Relaxed structures: Sn

One point defect at a time was put into pure Sn: Sn vacancy; Sn interstitial; O interstitial. The perfect cell has 32 atoms. Its lattice was held, and the atoms relaxed.

A neutral Sn interstitial in Sn (Fd-3m), 32-atom cell, relaxed in r2SCAN (VASP):
33
Lattice="-6.5651 6.5651 6.5651 -6.5651 6.5651 -6.5651 -6.5651 -6.5651 -6.5651" pbc="T T T"
Sn -9.968 3.188 -9.936
Sn -15.017 4.862 -8.262
Sn -8.383 -1.692 -8.215
Sn -11.586 1.61 -8.242
Sn -8.451 4.92 -8.205
Sn -13.238 3.283 -6.667
Sn -6.651 -3.286 -6.626
Sn -9.901 0.058 -6.579
Sn -6.671 3.323 -6.628
Sn -16.531 6.597 -6.527
Sn -9.941 6.602 -6.522
Sn -13.775 7.103 -6.022
Sn -8.179 1.608 -4.952
Sn -11.514 4.808 -4.971
Sn -5.017 4.898 -4.956
Sn -8.212 8.171 -4.953
Sn -5.021 -1.683 -4.95
Sn -11.513 -1.595 -4.933
Sn -13.775 9.239 -3.886
Sn -9.937 9.743 -3.382
Sn -6.673 -0.108 -3.276
Sn -9.898 3.159 -3.322
Sn -6.651 6.498 -3.28
Sn -13.086 6.378 -3.158
Sn -4.949 1.589 -1.752
Sn -11.582 1.603 -1.661
Sn -8.383 4.91 -1.686
Sn -11.513 8.192 -1.589
Sn -6.521 3.402 -0.182
Sn -9.901 6.545 0.064
Sn -8.179 8.173 1.614
Sn -9.898 9.802 3.165
Sn -6.671 6.496 3.328

A neutral Sn interstitial in Sn (Fd-3m), 32-atom cell, relaxed in PBEsol (VASP):
33
Lattice="-6.5373 6.5373 6.5373 -6.5373 6.5373 -6.5373 -6.5373 -6.5373 -6.5373" pbc="T T T"
Sn -8.403 -1.67 -8.196
Sn -11.552 1.63 -8.228
Sn -8.532 4.832 -8.237
Sn -15.071 4.906 -8.163
Sn -13.199 3.327 -6.671
Sn -6.66 3.341 -6.658
Sn -6.644 -3.24 -6.627
Sn -9.855 0.117 -6.552
Sn -9.906 6.58 -6.489
Sn -16.438 6.73 -6.339
Sn -13.592 7.047 -6.022
Sn -5.015 4.898 -4.958
Sn -5.015 -1.697 -4.902
Sn -11.448 -1.561 -4.93
Sn -14.614 1.601 -4.93
Sn -8.077 1.602 -4.931
Sn -11.448 4.763 -4.933
Sn -8.148 8.138 -4.931
Sn -13.593 9.229 -3.84
Sn -16.439 9.543 -3.525
Sn -9.907 9.696 -3.373
Sn -9.855 3.086 -3.31
Sn -6.662 -0.139 -3.204
Sn -6.644 6.442 -3.234
Sn -13.028 6.335 -3.128
Sn -4.911 1.599 -1.769
Sn -8.403 4.873 -1.665
Sn -11.552 1.573 -1.633
Sn -11.448 8.139 -1.556
Sn -6.49 3.404 -0.196
Sn -9.855 6.517 0.122
Sn -9.855 9.759 3.092
Sn -6.66 6.411 3.346

A neutral O interstitial in Sn (Fd-3m), 32-atom cell, relaxed in r2SCAN (VASP):
{"group": "C2", "cell": {"a": 13.13, "b": 18.569, "c": 11.371, "beta": 125.26}, "sites": [["O", "2a", 0, 0.09, 0], ["Sn", "4c", 0.0016, 0.2562, 0.6257], ["Sn", "4c", 0.0017, 0.0056, 0.376], ["Sn", "4c", 0.0043, 0.7548, 0.6281], ["Sn", "4c", 0.0135, 0.5019, 0.3846], ["Sn", "4c", 0.1207, 0.8789, 0.372], ["Sn", "4c", 0.1221, 0.6309, 0.3695], ["Sn", "4c", 0.1243, 0.6303, 0.123], ["Sn", "4c", 0.125, 0.8829, 0.1255], ["Sn", "4c", 0.1252, 0.3823, 0.1248], ["Sn", "4c", 0.1289, 0.1318, 0.386], ["Sn", "4c", 0.1322, 0.3772, 0.3788], ["Sn", "4c", 0.1634, 0.1261, 0.1634], ["Sn", "4c", 0.2318, 0.5007, 0.8631], ["Sn", "4c", 0.2472, 0.2574, 0.1204], ["Sn", "4c", 0.2474, 0.7565, 0.1254], ["Sn", "4c", 0.2484, 0.0064, 0.875]]}

A neutral O interstitial in Sn (Fd-3m), 32-atom cell, relaxed in PBEsol (VASP):
{"group": "C2", "cell": {"a": 13.075, "b": 18.49, "c": 11.323, "beta": 125.26}, "sites": [["O", "2a", 0, 0.0859, 0], ["Sn", "4c", 0.0025, 0.0058, 0.3767], ["Sn", "4c", 0.0027, 0.2565, 0.6264], ["Sn", "4c", 0.0062, 0.7547, 0.6292], ["Sn", "4c", 0.0153, 0.5018, 0.386], ["Sn", "4c", 0.1198, 0.8785, 0.3715], ["Sn", "4c", 0.1219, 0.6314, 0.3696], ["Sn", "4c", 0.1244, 0.6302, 0.1231], ["Sn", "4c", 0.1249, 0.8836, 0.1256], ["Sn", "4c", 0.1252, 0.3829, 0.1247], ["Sn", "4c", 0.1286, 0.1324, 0.386], ["Sn", "4c", 0.133, 0.3768, 0.3791], ["Sn", "4c", 0.1629, 0.1256, 0.163], ["Sn", "4c", 0.2302, 0.5008, 0.8622], ["Sn", "4c", 0.2452, 0.2574, 0.1187], ["Sn", "4c", 0.2463, 0.757, 0.1251], ["Sn", "4c", 0.2475, 0.0067, 0.8744]]}
